Relaxed structures: NiAg2Cu5

In NiAg2Cu5, every Ag atom was replaced by Zn, Ru, Ir or Pt. Each began in the structure of NiAg2Cu5, and the atoms and the lattice relaxed within its symmetry.

NiAg2Cu5 (Pmmm), relaxed in PBEsol (VASP):
{"group": "Pmmm", "cell": {"a": 2.659, "b": 5.266, "c": 7.214}, "sites": [["Ag", "1c", 0, 0, 0.5], ["Ag", "1e", 0, 0.5, 0], ["Cu", "1g", 0, 0.5, 0.5], ["Cu", "4v", 0.5, 0.2457, 0.246], ["Ni", "1a", 0, 0, 0]]}

NiZn2Cu5 (Pmmm), relaxed in PBEsol (VASP):
{"group": "Pmmm", "cell": {"a": 2.555, "b": 5.055, "c": 7.225}, "sites": [["Cu", "1g", 0, 0.5, 0.5], ["Cu", "4v", 0.5, 0.2479, 0.2475], ["Ni", "1a", 0, 0, 0], ["Zn", "1c", 0, 0, 0.5], ["Zn", "1e", 0, 0.5, 0]]}

NiRu2Cu5 (Pmmm), relaxed in PBEsol (VASP):
{"group": "Pmmm", "cell": {"a": 2.457, "b": 5.155, "c": 7.516}, "sites": [["Cu", "1g", 0, 0.5, 0.5], ["Cu", "4v", 0.5, 0.2474, 0.248], ["Ni", "1a", 0, 0, 0], ["Ru", "1c", 0, 0, 0.5], ["Ru", "1e", 0, 0.5, 0]]}

NiIr2Cu5 (Pmmm), relaxed in PBEsol (VASP):
{"group": "Pmmm", "cell": {"a": 2.578, "b": 5.171, "c": 7.26}, "sites": [["Cu", "1g", 0, 0.5, 0.5], ["Cu", "4v", 0.5, 0.2474, 0.2479], ["Ir", "1c", 0, 0, 0.5], ["Ir", "1e", 0, 0.5, 0], ["Ni", "1a", 0, 0, 0]]}

NiPt2Cu5 (Pmmm), relaxed in PBEsol (VASP):
{"group": "Pmmm", "cell": {"a": 2.687, "b": 5.195, "c": 7.062}, "sites": [["Cu", "1g", 0, 0.5, 0.5], ["Cu", "4v", 0.5, 0.2472, 0.2475], ["Ni", "1a", 0, 0, 0], ["Pt", "1c", 0, 0, 0.5], ["Pt", "1e", 0, 0.5, 0]]}

NiIr2Cu5 (Pmmm), held on the lattice of NiAg2Cu5, relaxed in r2SCAN (VASP):
{"group": "Pmmm", "cell": {"a": 2.677, "b": 5.305, "c": 7.246}, "sites": [["Cu", "1g", 0, 0.5, 0.5], ["Cu", "4v", 0.5, 0.2465, 0.2472], ["Ir", "1c", 0, 0, 0.5], ["Ir", "1e", 0, 0.5, 0], ["Ni", "1a", 0, 0, 0]]}

NiIr2Cu5 (Pmmm), held on the lattice of NiAg2Cu5, relaxed in PBEsol (VASP):
{"group": "Pmmm", "cell": {"a": 2.659, "b": 5.266, "c": 7.213}, "sites": [["Cu", "1g", 0, 0.5, 0.5], ["Cu", "4v", 0.5, 0.2468, 0.2477], ["Ir", "1c", 0, 0, 0.5], ["Ir", "1e", 0, 0.5, 0], ["Ni", "1a", 0, 0, 0]]}
